Tetragonal MnFe2Ni2 from first principles

The starting structure is that of Fe3Ni2 (P4/mmm), with 1/3 of the Fe replaced by Mn in one ordered arrangement.

The geometry is from PBE (VASP, 500 eV cutoff) under symmetry constraints. Values from the machine-learned potential PET-OMat-S follow a separate relaxation.

Computing times, on virtual CPUs of a shared server
Method | k-points | One run
PBE (VASP) | 13×13×2 | 10 min on 16 CPUs
PET-OMat-S | n/a | under 1 s on 1 CPU
One run is the wall time to compute the 10-atom cell from scratch, at fixed geometry with those k-points, plus any analysis of its bands, orbitals and charges, which differs between methods.

The formation energy's elemental references include antiferromagnetic fcc Mn. The spins were started parallel, and another order may lie lower.

The crystal is tetragonal (P4/mmm). Its primitive cell in POSCAR format:
MnFe2Ni2
1.0
0 2.4993 0
0 0 2.4993
17.9783 0 0
Mn Fe Ni
2 4 4
Direct
0 0 0.5
0.5 0.5 0
0 0 0.9003
0 0 0.0997
0 0 0.2997
0 0 0.7003
0.5 0.5 0.1994
0.5 0.5 0.4002
0.5 0.5 0.5998
0.5 0.5 0.8006

Formation energy (eV/atom): PET-OMat-S gives −0.017
Volume per atom (Å³): PET-OMat-S gives 11.21
Bulk modulus (GPa): PET-OMat-S gives 141

PBE in the program GPAW has no result, as it didn't converge within the allowed steps. LDA in the program GPAW has no result, as it didn't converge within the allowed steps.

At 0 K, PET-OMat-S finds no imaginary vibration at the zone centre.